Relaxed structures: GeTi2O6

In GeTi2O6, every Ti atom was replaced by C, Zr or Hf. Each began in the structure of GeTi2O6, and the atoms and the lattice relaxed within its symmetry.

GeC2O6 (C222), unstable to distortion according to a learned potential, relaxed in PBE (VASP):
{"group": "C222", "cell": {"a": 4.486, "b": 8.318, "c": 5.18}, "sites": [["C", "4k", 0.25, 0.25, 0.3472], ["Ge", "2b", 0, 0.5, 0], ["O", "4h", 0, 0.2064, 0.5], ["O", "8l", 0.2342, 0.3877, 0.1986]]}

GeHf2O6 (C222), relaxed in PBE (VASP):
{"group": "C222", "cell": {"a": 6.039, "b": 10.123, "c": 6.531}, "sites": [["Ge", "2b", 0, 0.5, 0], ["Hf", "4k", 0.25, 0.25, 0.3248], ["O", "4h", 0, 0.2065, 0.5], ["O", "8l", 0.1682, 0.4001, 0.1552]]}

GeZr2O6 (C222), held on the lattice of GeTi2O6, relaxed in PBE (VASP):
{"group": "C222", "cell": {"a": 5.702, "b": 9.76, "c": 6.221}, "sites": [["Ge", "2b", 0, 0.5, 0], ["O", "4h", 0, 0.1779, 0.5], ["O", "8l", 0.1867, 0.4078, 0.158], ["Zr", "4k", 0.25, 0.25, 0.3288]]}
